Relaxed structures: Ba2HfFeO6

In Ba2HfFeO6, one O atom in 18 was replaced by N or Cl. All runs used one cell of 30 atoms, in which the atoms and the lattice relaxed.

N substituting for O in Ba2HfFeO6 (Fm-3m), 1 in 18, spin-polarized, relaxed in PBEsol:
{"group": "Fmm2", "cell": {"a": 7.964, "b": 23.892, "c": 8.003}, "sites": [["Ba", "8b", 0.25, 0.25, 0.4173], ["Ba", "16e", 0.2474, 0.0831, 0.4175], ["Fe", "4a", 0, 0, 0.6796], ["Fe", "8c", 0, 0.167, 0.1666], ["Hf", "4a", 0, 0, 0.1704], ["Hf", "8c", 0, 0.1665, 0.6679], ["N", "4a", 0, 0, 0.8955], ["O", "4a", 0, 0, 0.4204], ["O", "8c", 0, 0.0804, 0.6667], ["O", "8c", 0, 0.0875, 0.1644], ["O", "8c", 0, 0.1669, 0.4063], ["O", "8c", 0, 0.1673, 0.9278], ["O", "8c", 0, 0.2463, 0.1671], ["O", "8d", 0.2397, 0, 0.664], ["O", "16e", 0.239, 0.167, 0.167]]}

Cl substituting for O in Ba2HfFeO6 (Fm-3m), 1 in 18, spin-polarized, relaxed in PBEsol:
{"group": "Fmm2", "cell": {"a": 7.875, "b": 23.715, "c": 8.847}, "sites": [["Ba", "8b", 0.25, 0.25, 0.4206], ["Ba", "16e", 0.2424, 0.0905, 0.4235], ["Cl", "4a", 0, 0, 0.906], ["Fe", "4a", 0, 0, 0.6339], ["Fe", "8c", 0, 0.1672, 0.1745], ["Hf", "4a", 0, 0, 0.189], ["Hf", "8c", 0, 0.1677, 0.6705], ["O", "4a", 0, 0, 0.4088], ["O", "8c", 0, 0.0793, 0.6494], ["O", "8c", 0, 0.0879, 0.1765], ["O", "8c", 0, 0.1656, 0.9006], ["O", "8c", 0, 0.1695, 0.4329], ["O", "8c", 0, 0.2449, 0.1693], ["O", "8d", 0.2399, 0, 0.6513], ["O", "16e", 0.2349, 0.167, 0.1692]]}
